Crystal record: HfTiSbP (P3m1)

HfTiSbP was derived from HfTiSbP (P63mc; itself made from Hf2SbP by substitution) by rearranging the Ti and Hf atoms into a pattern of space group P3m1.

Structure relaxed by PBE in a DFT program. Relaxed separately: the machine-learned potential SevenNet-l3i5 and r2SCAN.

Computing times, on virtual CPUs of a shared Intel Xeon (Granite Rapids) server
Method | k-points | One run
PBE | 10×10×1 | 3.3 min on 1 CPU
r2SCAN | 10×10×1 | 3.3 min on 1 CPU
SevenNet-l3i5 | n/a | 1.1 s on 1 CPU
One run is the wall time to compute the 16-atom cell from scratch, at fixed geometry with those k-points, plus any analysis of its bands, orbitals and charges, which differs between methods.

The density of states is a broadened average over interpolated bands, and can be 20% or more from the value at the Fermi level itself. The formation energy's elemental references include orthorhombic P. The k-mesh alone can make changes of about 3% in the density of states, so its trend here is hardly resolved.

Trigonal, P3m1 (No. 156), with a = 3.729 Å, c = 25.832 Å
P 1a (0, 0, 0.0016), 1a (0, 0, 0.5020), 1a (0, 0, 0.2521), 1a (0, 0, 0.7515)
Ti 1c (2/3, 1/3, 0.0491), 1c (2/3, 1/3, 0.5489), 1b (1/3, 2/3, 0.2991), 1b (1/3, 2/3, 0.9540)
Hf 1b (1/3, 2/3, 0.8053), 1c (2/3, 1/3, 0.1979), 1c (2/3, 1/3, 0.6977), 1b (1/3, 2/3, 0.4478)
Sb 1b (1/3, 2/3, 0.1202), 1b (1/3, 2/3, 0.6201), 1c (2/3, 1/3, 0.3702), 1c (2/3, 1/3, 0.8828)

Property | Method and value
Formation energy (eV/atom) | PBE gives −0.953, SevenNet-l3i5 gives −0.969, r2SCAN gives −1.058
Volume per atom (Å³) | PBE gives 19.44, SevenNet-l3i5 gives 19.48, r2SCAN gives 19.29
Bulk modulus (GPa) | SevenNet-l3i5 gives 117
Density of states within 0.4 eV of E_F (states/eV per atom) | PBE gives 0.37, r2SCAN gives 0.34

It has no band gap in PBE, and the states at the Fermi level are mainly Ti d and Hf d.

At 0 K, SevenNet-l3i5 finds no imaginary vibration in a supercell of 64 atoms. In PBE another ordering, of space group P63mc, lies 3 meV/atom lower.